Computed properties of MgGaPO (Pca21)

MgGaPO was derived from MgGaNO (Pca21) by replacing N by P.

Our DFT code relaxed the cell in r2SCAN, with our DFT code's soft PAW datasets, plane waves to 500 eV, Gaussian smearing of 0.02 eV. That geometry also served for the hybrid HSE06 (VASP). A copy was also relaxed with PBEsol (our DFT code).

Computing times, on virtual CPUs of a shared Intel Xeon server
Method | k-points | One run
r2SCAN (our DFT code) | 4×4×5 | 2.3 min on 1 CPU
PBEsol (our DFT code) | 4×4×5 | 1.7 min on 1 CPU
r2SCAN (our DFT code, second run) | 4×4×5 | 86 s on 1 CPU
HSE06 (VASP) | 3×2×3 | not given
One run is the wall time to compute the 16-atom cell from scratch, at fixed geometry with those k-points, plus any analysis of its bands, orbitals and charges, which differs between methods.

The formation energy's elemental references include orthorhombic P.

The crystal is orthorhombic (Pca21). Its primitive cell in POSCAR format:
MgGaPO
1.0
6.1569 0 0
0 7.0273 0
0 0 5.9031
P O Mg Ga
4 4 4 4
Direct
0.0809 0.6479 0.6475
0.9191 0.3521 0.1475
0.4191 0.6479 0.1475
0.5809 0.3521 0.6475
0.0826 0.1091 0.6129
0.9174 0.8909 0.1129
0.4174 0.1091 0.1129
0.5826 0.8909 0.6129
0.1212 0.0839 0.9577
0.8788 0.9161 0.4577
0.3788 0.0839 0.4577
0.6212 0.9161 0.9577
0.0559 0.6458 0.0396
0.9441 0.3542 0.5396
0.4441 0.6458 0.5396
0.5559 0.3542 0.0396

Mg has 3 O at 2.05 to 2.06 and 1 P at 2.52 Å; Ga has 1 O at 1.97 and 3 P at 2.32 to 2.33 Å.

At 0 K, r2SCAN finds no imaginary vibration at the zone centre.

Property | r2SCAN | HSE06 | PBEsol
Band gap (eV) | 2.16 | 2.58 | 1.56
Formation energy (eV/atom) | −1.469 | n/a | −1.334
Volume per atom (Å³) | 15.96 | n/a | 15.90
Mean static permittivity | 10.6 | n/a | 11.8
Bulk modulus (GPa) | n/a | n/a | 90
Harmonic-mean electron mass (m_e) | 0.290 | n/a | 0.234

In r2SCAN the gap is indirect.